Monoclinic Li2AgTaSe3S from first principles

This crystal was built from Li2AgTaS4 (I-42m) by replacing 75% of the S by Se in an ordered pattern.

Method
HSE06: hybrid DFT (our DFT code), gave the structure
r2SCAN: meta-GGA DFT (our DFT code), relaxed for itself
PET-MAD-S 1.6: machine-learned potential, relaxed for itself

Computing times, on virtual CPUs of a shared Intel Xeon server
Method | k-points | One run
HSE06 (our DFT code) | 6×6×6 | 3.7 min on 6 CPUs
r2SCAN (our DFT code) | 6×6×6 | 3.5 min on 1 CPU
MS1 (VASP) | 6×6×6 | not given
LC-ωPBE (VASP) | 3×3×3 | not given
PET-MAD-S 1.6 | n/a | under 1 s on 1 CPU
One run is the wall time to compute the 8-atom cell from scratch, at fixed geometry with those k-points, plus any analysis of its bands, orbitals and charges, which differs between methods. Semilocal runs correct the energies, forces and stresses of LC-ωPBE (VASP) for a coarse k-mesh, and a single run's time leaves them out.

The formation energy's elemental references include the S8 molecule.

Properties
Property | HSE06 | r2SCAN | PET-MAD-S 1.6
Band gap (eV) | 2.15 | 1.56 | n/a
Formation energy (eV/atom) | −0.945 | −0.973 | −0.976
Volume per atom (Å³) | 24.86 | 24.64 | 24.69
Bulk modulus (GPa) | n/a | n/a | 33
Harmonic-mean electron mass (m_e) | n/a | 0.541 | n/a
Harmonic-mean hole mass (m_e) | n/a | 1.11 | n/a

In HSE06 the gap is indirect. LC-ωPBE typically makes a semiconductor's gap 4.5 eV too wide. The hybrid LC-ωPBE in the program VASP disagrees on the band gap, giving 6.90 eV. Local-orbital LDA in the program SIESTA disagrees on the volume per atom, giving 22.87 Å³.

Stability
At 0 K, PBEsol in our DFT code finds no imaginary vibration at the zone centre.

Structure
The crystal is monoclinic, Cm (No. 8), with a = 8.343 Å, b = 8.391 Å, c = 7.021 Å, β = 126.0°. Its sites are Li 4b (0.495, 0.239, 0.490); Se 2a (0.854, 0, 0.252), 4b (0.375, 0.230, 0.755); S 2a (0.395, 0, 0.243); Ag 2a (0.014, 0, 0.010); Ta 2a (0.498, 0, 0.005).